LiNiRhO4 (Imma)

The starting structure is that of LiMnRhO4 (Imma), with Mn replaced by Ni.

Method
VASP relaxed the atoms and the lattice in PBE+U, with PBE PAW potentials (Li_sv, O, Ni_pv, Rh_pv), a 520 eV cutoff, Gaussian smearing of 0.05 eV, U = 6.2 eV on Ni d and 5×5×5 k-points along the computed cell's own vectors. r2SCAN was run once at that geometry, with no U, from the same starting spins. The spins are collinear and spin–orbit coupling is left out, so no moment has an orbital part. An atom's moment is the part within a sphere round it, so the atoms' moments needn't add up to the cell's. In a test, such moments on V to Ni lay typically 0.2 to 0.4 μB from measured ordered moments. In a test, a search of spin orders like the one below ended with antiparallel spins for three in four known antiferromagnets, and with parallel ones for seven in eight ferromagnets.

Computing times, on virtual CPUs of a shared Intel Xeon server
Method | k-points | Work | Runs | Total CPU time
PBE+U (VASP) | 5×5×5 | 1 cell of 14 atoms, relaxed | 12 | 36 h
r2SCAN (VASP) | 5×5×5 | 1 cell of 14 atoms, fixed geometry | 1 | 33 min
A total includes any relaxation, mostly from another method's geometry, and further runs for band edges, spin states, other properties or references, whose cells and meshes can differ.

In a metal, r2SCAN tends to overstate moments. The PBE+U formation energy is against the pure elements, each relaxed by the same method but with no U on Ni. It includes the fitted corrections of Wang et al. (2021) that the Materials Project uses: −0.687 eV for each O and −2.541 eV for each Ni. In a test on known compounds, such values lay typically 0.05 eV per atom from measured enthalpies, and over 0.18 in one case of ten. It doesn't show whether the crystal is stable against other compounds.

Structure
The crystal is orthorhombic (Imma). Its 14-atom cell in JSON:
{"lattice_angstrom": [[-2.9337, 3.0236, 4.2585], [2.9337, -3.0236, 4.2585], [2.9337, 3.0236, -4.2585]], "species": ["Li", "Li", "O", "O", "O", "O", "O", "O", "O", "O", "Ni", "Ni", "Rh", "Rh"], "fractional": [[0.1127, 0.8627, 0.25], [0.8873, 0.1373, 0.75], [0.7435, 0.2707, 0.4728], [0.2979, 0.2707, 0.0272], [0.7504, 0.2776, 0.0272], [0.7504, 0.7232, 0.4728], [0.2565, 0.7293, 0.5272], [0.7021, 0.7293, 0.9728], [0.2496, 0.7224, 0.9728], [0.2496, 0.2768, 0.5272], [0.5, 0.5, 0.5], [0.5, 0.0, 0.0], [0.5, 0.5, 0.0], [0.0, 0.5, 0.5]]}

Spin moments in μB, in the same order of atoms:
PBE+U: 0.00 0.00 −0.19 −0.19 −0.09 −0.09 −0.19 −0.19 −0.09 −0.09 1.58 1.58 −0.89 −0.89
r2SCAN: 0.00 0.00 −0.02 −0.02 0.20 0.20 −0.02 −0.02 0.20 0.20 1.00 1.00 0.55 0.55

Results
Net spin moment of the 14-atom cell: PBE+U gives 0.03 μB, r2SCAN gives 3.99 μB
Formation energy: PBE+U gives −1.450 eV/atom
Volume: PBE+U gives 10.79 Å³ per atom

In PBE+U the state given has antiparallel spins that cancel, and no gap or one of under 0.1 eV. Its spins started with sizes of 3 μB on Ni and 1 μB on Rh. The crystal was first relaxed from a start with parallel spins, and two other patterns of signs were then tried at that geometry. The first state is the one given. The nearest other had antiparallel spins that cancel, and lay 42 meV per atom of Ni or Rh above it. An order that wasn't tried may lie lower. The relaxation kept the symmetry of the atoms and their starting spins. Any distortions of under 0.02 Å were then averaged out. r2SCAN reached another spin state than PBE+U did.